Relaxed structures: Ni3CuAl6

In Ni3CuAl6, every Ni atom was replaced by Co, Ru, Ag or Ir. Each began in the structure of Ni3CuAl6, and the atoms and the lattice relaxed within its symmetry.

Co3CuAl6 (P3m1), relaxed in PBEsol (GPAW):
{"group": "P3m1", "cell": {"a": 4.014, "c": 9.789}, "sites": [["Al", "1a", 0, 0, 0.1812], ["Al", "1a", 0, 0, 0.6685], ["Al", "1b", "1/3", "2/3", 0.0224], ["Al", "1b", "1/3", "2/3", 0.4965], ["Al", "1c", "2/3", "1/3", 0.322], ["Al", "1c", "2/3", "1/3", 0.8179], ["Co", "1a", 0, 0, 0.4264], ["Co", "1c", "2/3", "1/3", 0.0676], ["Co", "1c", "2/3", "1/3", 0.5709], ["Cu", "1a", 0, 0, 0.9264]]}

Ru3CuAl6 (P3m1), relaxed in PBEsol (GPAW):
{"group": "P3m1", "cell": {"a": 4.173, "c": 10.109}, "sites": [["Al", "1a", 0, 0, 0.1772], ["Al", "1a", 0, 0, 0.6758], ["Al", "1b", "1/3", "2/3", 0.0166], ["Al", "1b", "1/3", "2/3", 0.5079], ["Al", "1c", "2/3", "1/3", 0.318], ["Al", "1c", "2/3", "1/3", 0.8176], ["Cu", "1a", 0, 0, 0.9254], ["Ru", "1a", 0, 0, 0.4227], ["Ru", "1c", "2/3", "1/3", 0.0667], ["Ru", "1c", "2/3", "1/3", 0.5722]]}

Ag3CuAl6 (P3m1), relaxed in PBEsol (GPAW):
{"group": "P3m1", "cell": {"a": 4.29, "c": 10.53}, "sites": [["Ag", "1a", 0, 0, 0.416], ["Ag", "1c", "2/3", "1/3", 0.0811], ["Ag", "1c", "2/3", "1/3", 0.5889], ["Al", "1a", 0, 0, 0.1716], ["Al", "1a", 0, 0, 0.6877], ["Al", "1b", "1/3", "2/3", 0.5022], ["Al", "1b", "1/3", "2/3", 0.9789], ["Al", "1c", "2/3", "1/3", 0.3232], ["Al", "1c", "2/3", "1/3", 0.8302], ["Cu", "1a", 0, 0, 0.9202]]}

Ir3CuAl6 (P3m1), relaxed in PBEsol (GPAW):
{"group": "P3m1", "cell": {"a": 4.164, "c": 10.246}, "sites": [["Al", "1a", 0, 0, 0.1783], ["Al", "1a", 0, 0, 0.6753], ["Al", "1b", "1/3", "2/3", 0.0193], ["Al", "1b", "1/3", "2/3", 0.4965], ["Al", "1c", "2/3", "1/3", 0.3195], ["Al", "1c", "2/3", "1/3", 0.8201], ["Cu", "1a", 0, 0, 0.9235], ["Ir", "1a", 0, 0, 0.419], ["Ir", "1c", "2/3", "1/3", 0.0672], ["Ir", "1c", "2/3", "1/3", 0.5814]]}

Ir3CuAl6 (P3m1), held on the lattice of Ni3CuAl6, relaxed in r2SCAN (VASP):
{"group": "P3m1", "cell": {"a": 4.033, "c": 9.744}, "sites": [["Al", "1a", 0, 0, 0.176], ["Al", "1a", 0, 0, 0.68], ["Al", "1b", "1/3", "2/3", 0.0112], ["Al", "1b", "1/3", "2/3", 0.4982], ["Al", "1c", "2/3", "1/3", 0.3188], ["Al", "1c", "2/3", "1/3", 0.822], ["Cu", "1a", 0, 0, 0.923], ["Ir", "1a", 0, 0, 0.4188], ["Ir", "1c", "2/3", "1/3", 0.0692], ["Ir", "1c", "2/3", "1/3", 0.5828]]}

Ir3CuAl6 (P3m1), held on the lattice of Ni3CuAl6, relaxed in PBEsol (GPAW):
{"group": "P3m1", "cell": {"a": 4.038, "c": 9.755}, "sites": [["Al", "1a", 0, 0, 0.1766], ["Al", "1a", 0, 0, 0.6805], ["Al", "1b", "1/3", "2/3", 0.0103], ["Al", "1b", "1/3", "2/3", 0.4984], ["Al", "1c", "2/3", "1/3", 0.3186], ["Al", "1c", "2/3", "1/3", 0.8216], ["Cu", "1a", 0, 0, 0.9235], ["Ir", "1a", 0, 0, 0.42], ["Ir", "1c", "2/3", "1/3", 0.0691], ["Ir", "1c", "2/3", "1/3", 0.5815]]}
